Rb4Ni7Sn2 (R-3m)

The starting structure is that of Cs4Au7Sn2 (R-3m), with Au replaced by Ni, and Cs replaced by Rb.

VASP relaxed the atoms and the lattice in PBE, with PBE PAW potentials (Ni_pv, Rb_sv, Sn_d), a 520 eV cutoff, Gaussian smearing of 0.1 eV and 5×5×5 k-points along the computed cell's own vectors. The spins are collinear and spin–orbit coupling is left out, so no moment has an orbital part. An atom's moment is the part within a sphere round it, so the atoms' moments needn't add up to the cell's. In a test, such moments on V to Ni lay typically 0.2 to 0.4 μB from measured ordered moments. In a test, a search of spin orders like the one below ended with antiparallel spins for three in four known antiferromagnets, and with parallel ones for seven in eight ferromagnets.

Computing times, on virtual CPUs of a shared Intel Xeon server
Method | k-points | Work | Runs | Total CPU time
PBE (VASP) | 5×5×5 | 1 cell of 26 atoms, relaxed | 8 | 14 h
A total includes any relaxation, mostly from another method's geometry, and further runs for band edges, spin states, other properties or references, whose cells and meshes can differ.

The PBE formation energy is against the pure elements, each relaxed by the same method, and has no fitted corrections. In a test on known compounds, such values lay typically 0.05 eV per atom from measured enthalpies, and over 0.18 in one case of ten.

The crystal is trigonal (R-3m). Its 26-atom cell in extended XYZ format, in Å:
26
Lattice="-3.1584 -5.4704 0 3.1584 -5.4704 0 0 3.647 18.5535" pbc="T T T"
Ni 0 2.313 16.532
Ni -1.155 -4.314 11.298
Ni -2.003 -1.156 16.532
Ni 1.155 -4.314 11.298
Ni 2.003 -1.156 16.532
Ni 0 0 0
Ni 0 -2.313 11.298
Ni 0 -4.981 7.256
Ni 2.003 -6.138 2.021
Ni 1.155 -2.98 7.256
Ni -2.003 -6.138 2.021
Ni -1.155 -2.98 7.256
Ni 0 -3.647 9.277
Ni 0 -9.607 2.021
Rb 0 -7.294 13.373
Rb 0 -7.294 9.845
Rb 0 -3.647 17.985
Rb 0 -3.647 14.457
Rb 0 -3.647 4.096
Rb 0 -3.647 0.568
Rb 0 0 8.708
Rb 0 0 5.18
Sn 0 0 12.396
Sn 0 0 15.434
Sn 0 -7.294 3.119
Sn 0 -7.294 6.158

Spin moments in μB, in the same order of atoms:
PBE: 0.60 −0.60 0.60 −0.60 0.60 0.72 −0.60 −0.60 0.60 −0.60 0.60 −0.60 −0.72 0.60 0.00 0.00 0.00 0.00 0.00 0.00 0.00 0.00 0.01 −0.01 −0.01 0.01

Net spin moment of the 26-atom cell: PBE gives 0.00 μB
Formation energy: PBE gives 0.314 eV/atom
Volume: PBE gives 24.66 Å³ per atom

In PBE the state given has antiparallel spins that cancel, and no gap or one of under 0.1 eV. Its spins started with sizes of 1.5 μB on Ni. The cell was doubled to hold this order. The crystal was first relaxed from a start with parallel spins, and two other patterns of signs were then tried at that geometry. The lower lay 2 meV per atom of Ni below the first state, so it was relaxed in its turn and is the one given. The first had parallel spins, with a net moment of 8.73 μB for this cell. So small a difference leaves the true order open. The relaxation kept the symmetry of the atoms and their starting spins. Any distortions of under 0.02 Å were then averaged out.

As the formation energy is positive, the crystal is unstable against its elements in this method.